Relaxed structures: WO3

In WO3, one W atom in 8 was replaced by V or Nb. All runs used one cell of 32 atoms, in which the atoms and the lattice relaxed.

V substituting for W in WO3 (P-421m), 1 in 8, relaxed in PBE (VASP):
32
Lattice="0.004 0.004 7.9027 7.5949 0.0021 3.9554 0.0021 7.5949 3.9554" pbc="T T T"
W 1.975 1.803 3.721
O 5.677 0.021 3.898
O 3.817 1.881 3.898
O 0.013 1.91 3.983
O 1.886 3.759 3.972
W 5.811 2.015 4.187
W 1.809 5.606 4.208
O 1.978 1.854 5.891
O 5.739 1.943 5.938
O 1.849 5.645 5.983
W 2.073 1.807 7.673
W 5.602 5.773 7.676
O 5.69 0.061 7.899
O 0.041 1.892 7.885
O 3.858 1.894 7.899
O 1.889 3.756 7.93
O 5.709 3.812 7.938
O 3.754 5.679 7.905
O 7.558 5.684 7.927
O 1.883 7.55 7.905
V 5.866 2.07 8.201
W 1.8 5.596 8.158
O 1.912 1.855 9.844
O 5.758 1.962 9.845
O 5.652 5.776 9.846
O 1.855 5.651 9.929
W 5.606 5.871 11.628
O 5.69 3.84 11.841
O 3.755 5.702 11.863
O 7.554 5.687 11.885
O 1.905 7.552 11.863
O 5.653 5.71 13.799

Nb substituting for W in WO3 (P-421m), 1 in 8, relaxed in PBE (VASP):
32
Lattice="-0.0017 -0.0017 7.8644 7.6709 0.0017 3.9305 0.0017 7.6709 3.9305" pbc="T T T"
W 2.019 1.779 3.713
O 5.755 0.032 3.938
O 3.866 1.92 3.938
O 1.929 3.809 3.931
O 0.101 1.934 3.96
W 5.863 2.028 4.125
W 1.787 5.621 4.135
O 1.96 1.876 5.86
O 5.785 1.951 5.916
O 1.877 5.711 5.917
W 2.03 1.782 7.648
W 5.616 5.856 7.644
O 3.792 5.772 7.835
O 1.938 7.627 7.835
O 5.759 0.001 7.858
O 0.036 1.925 7.893
O 3.836 1.924 7.858
O 1.904 3.801 7.872
O 5.771 3.938 7.89
O 7.645 5.765 7.861
Nb 5.881 2.046 8.097
W 1.782 5.617 8.066
O 1.966 1.877 9.79
O 1.88 5.715 9.846
O 5.713 5.797 9.791
O 5.791 1.957 9.922
W 5.618 5.866 11.578
O 5.762 3.872 11.824
O 7.637 5.741 11.802
O 3.797 5.761 11.771
O 1.927 7.631 11.771
O 5.713 5.802 13.721
